Relaxed structures: Ge2N2O

One point defect at a time was put into Ge2N2O: N vacancy; O vacancy. The perfect cell has 30 atoms. Its lattice was held, and the atoms relaxed.

Ge2N2O (Cm), relaxed in PBE (GPAW):
{"group": "Cm", "cell": {"a": 5.85, "b": 9.459, "c": 5.193, "beta": 90.0}, "sites": [["Ge", "4b", 0.1548, 0.1745, 0.8827], ["Ge", "4b", 0.3451, 0.3255, 0.3827], ["N", "4b", 0.1294, 0.2063, 0.2332], ["N", "4b", 0.3706, 0.2937, 0.7332], ["O", "2a", 0.2468, 0, 0.7964], ["O", "2a", 0.2532, 0.5, 0.2961]]}

A neutral N vacancy in Ge2N2O (Cm), 30-atom cell, spin-polarized, relaxed in PBE (GPAW):
29
Lattice="-4.7297 2.9248 -5.1929 4.7297 2.9248 -5.1929 0 -5.8495 -5.1929" pbc="T T T"
Ge 1.72 -0.921 -12.361
Ge -1.566 -0.936 -12.22
O 0.099 -1.588 -11.957
N -2.79 -2.208 -11.59
N 1.966 0.759 -11.616
N 2.87 -2.135 -11.545
Ge -1.735 0.858 -10.029
Ge -3.1 -2.057 -9.768
Ge 1.63 0.917 -9.794
Ge 3.07 -2.004 -9.7
O -0.078 1.432 -9.579
N -1.995 -0.743 -9.052
N -2.763 2.154 -9.058
N -2.76 -3.699 -8.992
N 2.713 2.195 -8.981
N 2.763 -3.641 -8.864
N 1.958 -0.715 -8.937
Ge -1.653 -0.894 -7.229
Ge -3.069 1.989 -7.232
Ge 3.093 2.058 -7.168
Ge 1.663 -0.828 -7.074
O -0.004 -1.433 -6.747
N -1.94 0.753 -6.424
N 1.885 0.895 -6.366
Ge -1.65 0.899 -4.601
Ge 1.661 0.945 -4.514
O 0.002 -4.432 -4.055
O -0.015 1.422 -4.084
O 0.002 -1.491 -1.606

A neutral O vacancy in Ge2N2O (Cm), 30-atom cell, relaxed in PBE (GPAW):
29
Lattice="-4.7297 2.9248 -5.1929 4.7297 2.9248 -5.1929 0 -5.8495 -5.1929" pbc="T T T"
Ge -1.7 -0.884 -12.363
Ge 1.7 -0.884 -12.363
O 0 -1.169 -11.838
N -2.739 -2.214 -11.576
N 2.739 -2.214 -11.576
Ge -3.062 -2.014 -9.756
Ge 3.062 -2.014 -9.756
Ge -1.689 0.904 -9.827
Ge 1.689 0.904 -9.827
O 0 1.472 -9.556
N -2.789 -3.695 -8.998
N 2.789 -3.695 -8.998
N -1.918 -0.749 -8.993
N 1.918 -0.749 -8.993
N -2.778 2.156 -8.983
N 2.778 2.156 -8.983
Ge -1.358 -0.902 -7.203
Ge 1.358 -0.902 -7.203
Ge -3.061 1.969 -7.16
Ge 3.061 1.969 -7.16
N -2.486 -2.2 -6.398
N 2.486 -2.2 -6.398
N -1.891 0.726 -6.393
N 1.891 0.726 -6.393
Ge -1.647 0.896 -4.565
Ge 1.647 0.896 -4.565
O 0 -4.387 -4.16
O 0 1.433 -4.078
O 0 -1.472 -1.526
